Relaxed structures: NiFePBr

A uniaxial stress strained a sheet of NiFePBr in its plane, at right angles to a shortest lattice vector. Positive strain is tensile. The atoms and the rest of the lattice relaxed, so that the only stress is the imposed one.

A sheet of NiFePBr, -1.6% uniaxial strain in its plane, at right angles to a shortest lattice vector, relaxed in PBEsol:
4
Lattice="3.6497 0 0 0 3.4852 0 0 0 16.2435" pbc="T T F"
Br 0 1.743 6.715
Fe 1.825 1.743 8.236
Ni 0 0 8.459
P 1.825 0 9.521

A sheet of NiFePBr, -0.8% uniaxial strain in its plane, at right angles to a shortest lattice vector, relaxed in PBEsol:
4
Lattice="3.6793 0 0 0 3.4767 0 0 0 16.2435" pbc="T T F"
Br 0 1.738 6.72
Fe 1.84 1.738 8.23
Ni 0 0 8.469
P 1.84 0 9.513

A sheet of NiFePBr, +0.8% uniaxial strain in its plane, at right angles to a shortest lattice vector, relaxed in PBEsol:
4
Lattice="3.7387 0 0 0 3.4623 0 0 0 16.2435" pbc="T T F"
Br 0 1.731 6.732
Fe 1.869 1.731 8.218
Ni 0 0 8.487
P 1.869 0 9.494

A sheet of NiFePBr, +1.6% uniaxial strain in its plane, at right angles to a shortest lattice vector, relaxed in PBEsol:
4
Lattice="3.7684 0 0 0 3.4571 0 0 0 16.2435" pbc="T T F"
Br 0 1.729 6.738
Fe 1.884 1.729 8.213
Ni 0 0 8.495
P 1.884 0 9.485

A sheet of NiFePBr, +1.6% uniaxial strain in its plane, at right angles to a shortest lattice vector, other dimensions held, relaxed in PBEsol:
4
Lattice="3.7684 0 0 0 3.4692 0 0 0 16.2435" pbc="T T F"
Br 0 1.735 6.743
Fe 1.884 1.735 8.216
Ni 0 0 8.491
P 1.884 0 9.481
